NbWMo6 (Fmm2)

NbWMo6 was modelled from TaWMo6 (Fmm2; itself made from Mo by substitution) by replacing Ta by Nb.

How was it computed?
We optimised the atoms and lattice with plane-wave PBEsol in GPAW, keeping the symmetry. We then ran r2SCAN+rVV10 (VASP) on the result. For comparison we relaxed it with the machine-learned potential MACE-MPA-0.

Computing times, on virtual CPUs of a shared server
Method | k-points | One run
PBEsol (GPAW) | 9×9×9 | 4.8 min on 8 CPUs
r2SCAN+rVV10 (VASP) | 9×9×9 | not given
MACE-MPA-0 | n/a | under 1 s on 1 CPU
One run is the wall time to compute the 8-atom cell from scratch, at fixed geometry with those k-points, plus any analysis of its bands, orbitals and charges, which differs between methods.

A machine-learned potential finds that this structure, once disturbed, distorts and gains at least 345 meV per atom. The density of states is a broadened average over interpolated bands, and can be 20% or more from the value at the Fermi level itself.

Where are the atoms?
The crystal is orthorhombic (Fmm2). Its primitive cell in extended XYZ format, in Å:
8
Lattice="0 4.6213 5.2586 2.6256 0 5.2586 2.6256 4.6213 0" pbc="T T T"
Mo 3.938 6.932 5.265
Mo 2.626 4.621 1.355
Mo 3.938 6.932 7.881
Mo 2.626 4.621 3.94
Mo 1.313 2.311 0.006
Mo 1.313 2.311 2.623
Nb 2.626 4.621 9.21
W 2.626 4.621 6.53

What does the calculation predict?
Property | Method and value
Formation energy (eV/atom) | PBEsol gives 0.302, MACE-MPA-0 gives 0.283
Volume per atom (Å³) | PBEsol gives 15.95, MACE-MPA-0 gives 16.36
Density of states at E_F (states/eV per atom) | PBEsol gives 0.82, r2SCAN+rVV10 gives 0.71

It has no band gap in PBEsol, and the states at the Fermi level are mainly Mo d.

What is known of its stability?
At 0 K, MACE-MPA-0 finds it unstable, with imaginary vibration at the zone centre (down to 108i cm⁻¹). In PBEsol it is unstable against its elements.